Relaxed structures: C12H18Cd2Cl4N6S2

In C12H18Cd2Cl4N6S2, every S atom was replaced by Se or Te. Each began in the structure of C12H18Cd2Cl4N6S2, and the atoms and the lattice relaxed within its symmetry.

C12H18Cd2Cl4N6S2 (P-1), relaxed in HSE06+D3 (VASP):
{"group": "P-1", "cell": {"a": 7.796, "b": 8.645, "c": 8.73, "alpha": 89.78, "beta": 69.94, "gamma": 76.77}, "sites": [["C", "2i", 0.2081, 0.6166, 0.7193], ["C", "2i", 0.2344, 0.617, 0.8792], ["C", "2i", 0.2373, 0.4949, 0.9785], ["C", "2i", 0.2579, 0.5538, 0.1201], ["C", "2i", 0.267, 0.8972, 0.916], ["C", "2i", 0.2688, 0.4694, 0.2657], ["Cd", "2i", 0.2142, 0.9045, 0.3151], ["Cl", "2i", 0.0887, 0.1689, 0.5104], ["Cl", "2i", 0.498, 0.7849, 0.3814], ["H", "2i", 0.1005, 0.7192, 0.7121], ["H", "2i", 0.1287, 0.4828, 0.3576], ["H", "2i", 0.1658, 0.5083, 0.702], ["H", "2i", 0.2278, 0.3764, 0.9513], ["H", "2i", 0.3288, 0.3422, 0.2328], ["H", "2i", 0.33, 0.03, 0.7242], ["H", "2i", 0.3378, 0.6142, 0.6166], ["H", "2i", 0.3531, 0.5173, 0.3214], ["H", "2i", 0.3545, 0.8346, 0.6673], ["N", "2i", 0.2536, 0.745, 0.9619], ["N", "2i", 0.2659, 0.7041, 0.1092], ["N", "2i", 0.3126, 0.9206, 0.7601], ["S", "2i", 0.2269, 0.0495, 0.0534]]}

C12H18Cd2Cl4N6Se2 (P-1), relaxed in HSE06+D3 (VASP):
{"group": "P-1", "cell": {"a": 7.79, "b": 8.724, "c": 8.793, "alpha": 90.37, "beta": 108.97, "gamma": 102.55}, "sites": [["C", "2i", 0.2293, 0.3882, 0.2927], ["C", "2i", 0.2435, 0.5021, 0.0298], ["C", "2i", 0.2459, 0.3835, 0.13], ["C", "2i", 0.256, 0.4403, 0.8859], ["C", "2i", 0.2599, 0.5219, 0.7393], ["C", "2i", 0.2735, 0.105, 0.0915], ["Cd", "2i", 0.2082, 0.092, 0.6847], ["Cl", "2i", 0.0858, 0.8287, 0.4859], ["Cl", "2i", 0.493, 0.21, 0.6197], ["H", "2i", 0.1185, 0.514, 0.6564], ["H", "2i", 0.1232, 0.2897, 0.3061], ["H", "2i", 0.192, 0.4978, 0.3132], ["H", "2i", 0.2357, 0.6202, 0.0578], ["H", "2i", 0.3264, 0.6467, 0.771], ["H", "2i", 0.3346, 0.4692, 0.6757], ["H", "2i", 0.3392, 0.9733, 0.2794], ["H", "2i", 0.3606, 0.3884, 0.3884], ["H", "2i", 0.3641, 0.1668, 0.3375], ["N", "2i", 0.2601, 0.2542, 0.0455], ["N", "2i", 0.2638, 0.2915, 0.8958], ["N", "2i", 0.3229, 0.0821, 0.2448], ["Se", "2i", 0.2217, 0.9351, 0.9438]]}

C12H18Cd2Cl4N6Te2 (P-1), relaxed in HSE06+D3 (VASP):
{"group": "P-1", "cell": {"a": 7.801, "b": 8.852, "c": 8.922, "alpha": 92.61, "beta": 101.53, "gamma": 105.81}, "sites": [["C", "2i", 0.2481, 0.7588, 0.5013], ["C", "2i", 0.254, 0.0534, 0.4911], ["C", "2i", 0.2544, 0.9051, 0.4251], ["C", "2i", 0.2608, 0.3185, 0.3897], ["C", "2i", 0.2637, 0.152, 0.3786], ["C", "2i", 0.2827, 0.1046, 0.1037], ["Cd", "2i", 0.1997, 0.6845, 0.0821], ["Cl", "2i", 0.0765, 0.4705, 0.8272], ["Cl", "2i", 0.486, 0.6225, 0.2009], ["H", "2i", 0.1074, 0.6929, 0.5005], ["H", "2i", 0.1571, 0.3411, 0.2987], ["H", "2i", 0.2313, 0.3461, 0.5003], ["H", "2i", 0.2493, 0.0849, 0.6079], ["H", "2i", 0.3078, 0.6824, 0.4425], ["H", "2i", 0.3229, 0.788, 0.6209], ["H", "2i", 0.3498, 0.2847, 0.9766], ["H", "2i", 0.3743, 0.3465, 0.1656], ["H", "2i", 0.3923, 0.4012, 0.3865], ["N", "2i", 0.2618, 0.9111, 0.2795], ["N", "2i", 0.2702, 0.0626, 0.2484], ["N", "2i", 0.3343, 0.2535, 0.0828], ["Te", "2i", 0.2168, 0.9402, 0.9116]]}
